Computed properties of Co3NiSn2 (Amm2)

Co3NiSn2 was derived from Co3NiAl2 (Amm2; itself made from Al by substitution) by replacing Al by In, then replacing In by Sn.

The geometry is from PBEsol (VASP, 450 eV cutoff) under symmetry constraints. Single-point runs followed with TPSS (VASP). Values from the machine-learned potential PET-OMat-S follow a separate relaxation.

Computing times, on virtual CPUs of a shared server
Method | k-points | One run
PBEsol (VASP) | 9×11×11 | 3 min on 8 CPUs
TPSS (VASP) | 9×11×11 | 23 min on 8 CPUs
PET-OMat-S | n/a | under 1 s on 1 CPU
One run is the wall time to compute the 6-atom cell from scratch, at fixed geometry with those k-points, plus any analysis of its bands, orbitals and charges, which differs between methods.

A machine-learned potential finds that this structure, once disturbed, distorts and gains at least 62 meV per atom. The density of states is a broadened average over interpolated bands, and can be 20% or more from the value at the Fermi level itself. Bulk Co3NiSn2 was computed with parallel spins. At its relaxed geometry under PBEsol, one antiparallel start ends within 15 meV per magnetic atom, so the true order is left open.

Property | Method and value
Formation energy (eV/atom) | PBEsol gives 0.047, PET-OMat-S gives 0.094
Spin moment per atom (μB) | PBEsol gives 0.41, TPSS gives 0.46
Volume per atom (Å³) | PBEsol gives 13.31, PET-OMat-S gives 13.96
Density of states at E_F (states/eV per atom) | PBEsol gives 1.20, TPSS gives 1.07

It has no band gap in PBEsol, and the states at the Fermi level are mainly Co d.

At 0 K, PET-OMat-S finds it unstable against strain. In PBEsol it is unstable against its elements.

The crystal is orthorhombic (Amm2). Its primitive cell in extended XYZ format, in Å:
6
Lattice="3.8106 0 0 0 1.7993 5.8248 0 -1.7993 5.8248" pbc="T T T"
Sn 1.905 0 5.633
Sn 0 0 7.951
Co 0 0 11.62
Co 0 0 3.899
Co 1.905 0 9.706
Ni 1.905 0 1.965